Monoclinic Ag5PdSn2 from first principles

Ag5PdSn2 was modelled from Ag5CuSn2 (Pm; itself made from Ag3Sn by substitution) by replacing Cu by Pd.

We optimised the atoms and lattice with plane-wave PBEsol, keeping the symmetry. For comparison we relaxed it with the machine-learned potential PET-OMat-S and r2SCAN.

Computing times, on virtual CPUs of a shared Intel Xeon (Granite Rapids) server
Method | k-points | One run
PBEsol | 7×8×6 | 2.7 min on 2 CPUs
r2SCAN | 7×8×6 | 2.6 min on 2 CPUs
PET-OMat-S | n/a | under 1 s on 1 CPU
One run is the wall time to compute the 8-atom cell from scratch, at fixed geometry with those k-points, plus any analysis of its bands, orbitals and charges, which differs between methods.

The density of states is a broadened average over interpolated bands, and can be 20% or more from the value at the Fermi level itself.

Property | Method and value
Formation energy (eV/atom) | PBEsol gives −0.135, PET-OMat-S gives −0.112, r2SCAN gives −0.073
Volume per atom (Å³) | PBEsol gives 17.65, PET-OMat-S gives 18.83, r2SCAN gives 18.24
Bulk modulus (GPa) | PET-OMat-S gives 81
Density of states at E_F (states/eV per atom) | PBEsol gives 0.30, r2SCAN gives 0.30

It has no band gap in PBEsol.

At 0 K, PET-OMat-S finds no imaginary vibration in a supercell of 64 atoms.

The crystal is monoclinic (Pm). Its primitive cell in extended XYZ format, in Å:
8
Lattice="5.0582 0 0.0048 0 -4.7032 0 -0.0057 0 -5.9347" pbc="T T T"
Pd 0.88 0 -4.437
Ag 1.646 -2.352 -0.038
Ag 3.415 0 -2.943
Ag 0.828 0 -1.481
Ag 4.205 -2.352 -1.478
Ag 4.224 -2.352 -4.456
Sn 3.388 0 -5.846
Sn 1.623 -2.352 -3.042